Relaxed structures: PdTe2

Hydrostatic pressure was applied to PdTe2. The atoms and the lattice relaxed at each pressure.

PdTe2 (P-3m1), at 1 GPa, relaxed in PBE (GPAW):
{"group": "P-3m1", "cell": {"a": 4.077, "c": 5.139}, "sites": [["Pd", "1a", 0, 0, 0], ["Te", "2d", "1/3", "2/3", 0.2664]]}

PdTe2 (P-3m1), at 1 GPa, relaxed in r2SCAN (our DFT code):
{"group": "P-3m1", "cell": {"a": 4.055, "c": 5.187}, "sites": [["Pd", "1a", 0, 0, 0], ["Te", "2d", "1/3", "2/3", 0.2645]]}

PdTe2 (P-3m1), at 2 GPa, relaxed in PBE (GPAW):
{"group": "P-3m1", "cell": {"a": 4.063, "c": 5.095}, "sites": [["Pd", "1a", 0, 0, 0], ["Te", "2d", "1/3", "2/3", 0.2689]]}

PdTe2 (P-3m1), at 3 GPa, relaxed in PBEsol (our DFT code):
{"group": "P-3m1", "cell": {"a": 4.004, "c": 4.964}, "sites": [["Pd", "1a", 0, 0, 0], ["Te", "2d", "1/3", "2/3", 0.2728]]}
